Relaxed structures from a DFT study of interstitial Ag in TiO2 (I41/amd)

They can include metastable forms and reference structures, such as a clean host or a free molecule. Learned potentials proposed many of the starting structures, and made any amorphous part.

A periodic cell (AgO48Ti24, charge +1), relaxed in DD-RSH-CAM:
73
Lattice="0 0 9.58 -7.5551 7.5551 0 -9.4438 -1.8888 4.79" pbc="T T T"
Ti -3.795 2.834 1.229
Ti -7.533 6.604 1.215
O -5.68 2.828 1.642
O -9.457 6.606 1.642
O -7.559 2.83 3.18
O -3.797 2.807 3.181
O -11.349 6.599 3.182
O -7.566 6.592 3.185
Ti -5.653 -0.935 3.622
Ti -9.445 2.849 3.602
Ti -5.681 2.825 3.612
Ti -9.455 6.6 3.609
O -5.664 0.941 4.038
O -1.901 0.935 4.04
O -9.374 0.965 4.047
O -13.245 4.716 4.028
O -9.449 4.71 4.038
O -5.685 4.705 4.039
O -5.694 -0.952 5.573
O -9.495 -0.94 5.562
O -13.221 2.836 5.578
O -9.476 2.827 5.573
O -5.685 2.824 5.577
O -9.462 6.601 5.584
Ti -9.463 0.942 6.02
Ti -5.694 0.938 5.993
Ti -1.906 0.966 6.004
Ti -13.239 4.717 5.993
Ti -9.455 4.681 6.006
Ti -5.665 4.714 5.992
O -11.351 0.949 6.438
O -7.582 0.919 6.431
O -3.802 0.921 6.445
O -15.126 4.732 6.442
O -7.559 4.733 6.447
O -11.36 4.749 6.45
O -9.462 0.945 7.98
O -5.708 0.992 7.957
O -1.903 1.171 7.958
O -9.458 4.469 7.956
O -13.264 4.627 7.962
O -5.649 4.646 7.957
Ti -11.364 0.91 8.391
Ti -7.593 0.905 8.4
Ti -3.89 1.04 8.399
Ti -11.448 4.612 8.399
Ti -7.467 4.604 8.399
Ti -15.149 4.696 8.409
Ag -9.455 6.6 8.452
O -7.55 -0.961 8.818
O -11.42 2.792 8.837
O -7.503 2.795 8.84
O -3.85 2.849 8.841
O -11.59 6.596 8.839
O -7.316 6.605 8.843
O -11.337 0.933 10.365
O -7.593 0.923 10.367
O -3.779 0.943 10.353
O -15.119 4.711 10.365
O -11.317 4.702 10.352
O -7.588 4.704 10.351
Ti -7.566 -0.959 10.785
Ti -11.34 2.815 10.807
Ti -7.566 2.812 10.811
Ti -11.387 6.6 10.796
O -9.448 -0.984 11.24
O -5.68 -0.963 11.227
O -13.222 2.848 11.222
O -9.455 2.82 11.228
O -7.538 -0.876 12.751
O -11.339 2.802 12.772
Ti -9.356 -0.85 13.189
Ti -13.21 2.853 13.191

A periodic cell (AgO48Ti24, charge +2, net moment 1 μB), relaxed in HSE06:
73
Lattice="0 0 9.58 -7.5551 7.5551 0 -9.4438 -1.8888 4.79" pbc="T T T"
Ti -3.726 2.882 1.178
Ti -7.419 6.745 1.181
O -9.43 6.773 1.539
O -5.616 2.798 1.608
O -7.543 2.829 3.134
O -11.317 6.624 3.133
O -7.541 6.608 3.129
O -3.751 2.862 3.159
Ti -5.671 -0.933 3.591
Ti -9.426 2.805 3.595
Ti -5.637 2.837 3.59
Ti -9.437 6.658 3.596
O -9.443 0.955 3.988
O -5.647 0.952 3.993
O -1.853 0.953 3.986
O -13.188 4.735 3.998
O -9.424 4.729 3.982
O -5.658 4.728 3.996
O -9.365 -0.895 5.549
O -5.65 -0.927 5.55
O -9.431 2.848 5.542
O -9.443 6.616 5.542
O -5.671 2.837 5.551
O -13.223 2.853 5.557
Ti -5.682 4.706 5.95
Ti -1.893 0.924 5.983
Ti -9.408 0.983 5.986
Ti -5.65 0.953 5.969
Ti -9.428 4.731 5.972
Ti -13.18 4.751 5.954
O -11.31 0.949 6.383
O -3.771 0.949 6.391
O -7.535 0.975 6.389
O -11.316 4.743 6.395
O -7.544 4.736 6.398
O -15.059 4.8 6.393
O -5.652 0.947 7.947
O -1.877 0.933 7.941
O -9.426 0.96 7.942
O -13.208 4.713 7.951
O -9.43 4.724 7.956
O -5.651 4.742 7.952
Ti -7.537 0.941 8.346
Ti -11.314 0.955 8.347
Ti -3.767 0.967 8.346
Ti -11.363 4.734 8.34
Ti -7.497 4.73 8.342
Ti -15.1 4.729 8.381
O -7.559 -0.946 8.781
O -11.305 2.843 8.81
O -7.529 2.844 8.806
O -3.734 2.854 8.778
O -11.324 6.617 8.807
O -7.549 6.619 8.81
O -11.393 0.915 10.337
O -7.496 0.919 10.332
O -3.817 0.991 10.333
O -15.095 4.723 10.347
O -11.474 4.731 10.401
O -7.392 4.734 10.404
Ag -9.432 4.733 10.735
Ti -7.579 -0.975 10.758
Ti -11.444 2.718 10.759
Ti -7.41 2.71 10.76
Ti -11.449 6.755 10.76
O -9.43 2.695 11.115
O -9.442 -0.915 11.172
O -5.691 -0.881 11.186
O -13.248 2.784 11.182
O -7.553 -0.966 12.74
O -11.317 2.849 12.707
Ti -9.434 -0.932 13.14
Ti -13.205 2.847 13.17
